Relaxed structures: Cd2Zn2S3Te

In Cd2Zn2S3Te, every Cd atom was replaced by Mg or Hg. Each began in the structure of Cd2Zn2S3Te, and the atoms and the lattice relaxed within its symmetry.

Cd2Zn2S3Te (R3m), relaxed in PBEsol (VASP):
{"group": "R3m", "cell": {"a": 4.041, "c": 40.606}, "sites": [["Cd", "3a", 0, 0, 0.0086], ["Cd", "3a", 0, 0, 0.2388], ["S", "3a", 0, 0, 0.1775], ["S", "3a", 0, 0, 0.4375], ["S", "3a", 0, 0, 0.6979], ["Te", "3a", 0, 0, 0.9401], ["Zn", "3a", 0, 0, 0.4947], ["Zn", "3a", 0, 0, 0.7549]]}

Mg2Zn2S3Te (R3m), relaxed in r2SCAN (VASP):
{"group": "R3m", "cell": {"a": 4.02, "c": 40.063}, "sites": [["Mg", "3a", 0, 0, 0.7596], ["Mg", "3a", 0, 0, 0.9911], ["S", "3a", 0, 0, 0.3048], ["S", "3a", 0, 0, 0.5627], ["S", "3a", 0, 0, 0.8205], ["Te", "3a", 0, 0, 0.0601], ["Zn", "3a", 0, 0, 0.2465], ["Zn", "3a", 0, 0, 0.5046]]}

Hg2Zn2S3Te (R3m), relaxed in r2SCAN (VASP):
{"group": "R3m", "cell": {"a": 4.084, "c": 41.109}, "sites": [["Hg", "3a", 0, 0, 0.7619], ["Hg", "3a", 0, 0, 0.992], ["S", "3a", 0, 0, 0.3011], ["S", "3a", 0, 0, 0.5621], ["S", "3a", 0, 0, 0.8228], ["Te", "3a", 0, 0, 0.0597], ["Zn", "3a", 0, 0, 0.2448], ["Zn", "3a", 0, 0, 0.5055]]}

Hg2Zn2S3Te (R3m), relaxed in PBEsol (VASP):
{"group": "R3m", "cell": {"a": 4.055, "c": 40.814}, "sites": [["Hg", "3a", 0, 0, 0.7619], ["Hg", "3a", 0, 0, 0.9917], ["S", "3a", 0, 0, 0.3014], ["S", "3a", 0, 0, 0.5623], ["S", "3a", 0, 0, 0.8228], ["Te", "3a", 0, 0, 0.0596], ["Zn", "3a", 0, 0, 0.2449], ["Zn", "3a", 0, 0, 0.5055]]}

Hg2Zn2S3Te (R3m), held on the lattice of Cd2Zn2S3Te, relaxed in r2SCAN (VASP):
{"group": "R3m", "cell": {"a": 4.076, "c": 40.861}, "sites": [["Hg", "3a", 0, 0, 0.0082], ["Hg", "3a", 0, 0, 0.2381], ["S", "3a", 0, 0, 0.177], ["S", "3a", 0, 0, 0.4378], ["S", "3a", 0, 0, 0.6988], ["Te", "3a", 0, 0, 0.9402], ["Zn", "3a", 0, 0, 0.4945], ["Zn", "3a", 0, 0, 0.7553]]}

Hg2Zn2S3Te (R3m), held on the lattice of Cd2Zn2S3Te, relaxed in PBEsol (VASP):
{"group": "R3m", "cell": {"a": 4.041, "c": 40.607}, "sites": [["Hg", "3a", 0, 0, 0.762], ["Hg", "3a", 0, 0, 0.9917], ["S", "3a", 0, 0, 0.3014], ["S", "3a", 0, 0, 0.5623], ["S", "3a", 0, 0, 0.823], ["Te", "3a", 0, 0, 0.0596], ["Zn", "3a", 0, 0, 0.2447], ["Zn", "3a", 0, 0, 0.5054]]}
